W2CGe (R3m)

This crystal was built from V2CGe (R3m) by replacing V by W.

We optimised the atoms and lattice with plane-wave r2SCAN in our DFT code, keeping the symmetry. For comparison we relaxed it with PBEsol (our DFT code).

Computing times, on virtual CPUs of a shared Intel Xeon server
Method | k-points | One run
r2SCAN (our DFT code) | 15×15×15 | 4 min on 1 CPU
PBEsol (our DFT code) | 15×15×15 | 2.2 min on 1 CPU
MS-B86bl (VASP) | 15×15×15 | not given
r2SCAN+SOC (our DFT code) | 15×15×15 | 3.6 min on 4 CPUs
HSE06 (our DFT code) | 12×12×12 | 3.1 min on 8 CPUs
HSE12 (our DFT code) | 12×12×12 | 2.2 min on 8 CPUs
One run is the wall time to compute the 4-atom cell from scratch, at fixed geometry with those k-points, plus any analysis of its bands, orbitals and charges, which differs between methods.

The formation energy's elemental references include diamond-cubic C. The plasma energy is the unscreened one, from the bands' slopes on the Fermi surface, which was sampled on a fine grid of its own, and not on the k-mesh. It is not the plasmon's energy, which is shifted by transitions between bands. Among metals that have been measured, Drude fits to optical data mostly come within 10% of such values for simple and noble metals. They are up to about 40% lower for transition metals and their compounds, and lower still for strongly correlated ones. The mean over directions is a root mean square. Spin-orbit coupling can matter with W: in tests on metals with 5d elements, it lowered the plasma energy by 5% typically and 17% at most. The resistivity is only the part that phonons cause in a perfect, ordered crystal, by the Boltzmann equation with harmonic phonons and no thermal expansion. In tests, half of 74 compounds measured 1.1 to 2 times r2SCAN's value, or 1.2 to 2.1 times PBEsol's, in part from their defects. A quarter measured more, carbides often several times as much, and a few about a third less than was computed. Spin-orbit coupling is left out, and can matter with W: in tests with Ta, W, Re, Ir and Pt, leaving it out put the resistivity 4 to 36% low. With a mean free path under about 3 nm a real metal's resistivity begins to saturate. That is left out, and may be why PBEsol puts titanium's and vanadium's about 25% high. The mean over directions is the inverse of the mean conductivity, and is near a polycrystal's value.

Property | Method and value
Formation energy (eV/atom) | r2SCAN gives 0.228, PBEsol gives 0.118
Volume per atom (Å³) | r2SCAN gives 13.22, PBEsol gives 13.06
Resistivity from phonons at 300 K (mean over directions), in μΩ cm | PBEsol gives 55.6
Drude plasma energy (mean over directions), in eV | r2SCAN gives 5.93, PBEsol gives 5.92

It has no band gap in r2SCAN, and the states at the Fermi level are mainly W d. It has none in HSE06 or HSE12 either. The machine-learned potential SevenNet-0 disagrees on the formation energy, giving −0.038 eV/atom.

At 0 K, r2SCAN finds an imaginary vibration in a supercell of 500 atoms, which may only come from too few k-points, though PBEsol finds no imaginary vibration in a supercell of 500 atoms. In r2SCAN it is unstable against its elements.

Trigonal, R3m (No. 160, hexagonal axes), with a = 3.124 Å, c = 18.768 Å
C 3a (0, 0, 0.6082)
W 3a (0, 0, 0.0024), 3a (0, 0, 0.2131)
Ge 3a (0, 0, 0.4407)